Sc2BN3 (Immm)

This crystal was derived from Sc2AlN3 (Immm; itself made from ScN by substitution) by replacing Al by B.

How was it computed?
The geometry is from PBEsol (Quantum ESPRESSO, 80 Ry cutoff) under symmetry constraints. Single-point runs followed with G0W0@PBE (VASP). Values from the machine-learned potential PET-OMat-S and PBE (VASP) follow a separate relaxation.

Computing times, on virtual CPUs of a shared server
Method | k-points | One run
PBEsol (Quantum ESPRESSO) | 9×9×9 | 2.3 min on 6 CPUs
PBE (VASP) | 9×9×9 | not given
G0W0@PBE (VASP) | 4×4×4 | not given
PET-OMat-S | n/a | under 1 s on 1 CPU
One run is the wall time to compute the 6-atom cell from scratch, at fixed geometry with those k-points, plus any analysis of its bands, orbitals and charges, which differs between methods.

A machine-learned potential finds that this structure, once disturbed, distorts and gains at least 621 meV per atom. The G0W0@PBE gap is rough, as its k-mesh is coarse.

What does the calculation predict?
Method | Band gap (eV) | Formation energy (eV/atom) | Volume per atom (Å³) | Highest TO phonon at Γ (cm⁻¹)
PBEsol | 0.21 | −0.879 | 9.54 | 708
G0W0@PBE | 1.13 | n/a | n/a | n/a
PET-OMat-S | n/a | −0.736 | 9.84 | 705
PBE | 0.32 | −0.668 | 9.90 | n/a

What is known of its stability?
At 0 K, PBEsol finds it unstable, with imaginary vibration at the zone centre (down to 559i cm⁻¹).

Where are the atoms?
data_Sc2BN3
_symmetry_space_group_name_H-M 'Immm'
_symmetry_Int_Tables_number 71
_cell_length_a 2.872
_cell_length_b 4.597
_cell_length_c 8.676
_cell_angle_alpha 90
_cell_angle_beta 90
_cell_angle_gamma 90
loop_
_atom_site_label
_atom_site_fract_x
_atom_site_fract_y
_atom_site_fract_z
N1 0.5 0 0.138
N2 0 0.5 0
B1 0 0 0
Sc1 0 0 0.331

Sc has 6 N at 2.05 to 2.31 Å; B has 6 N at 1.87 to 2.30 Å.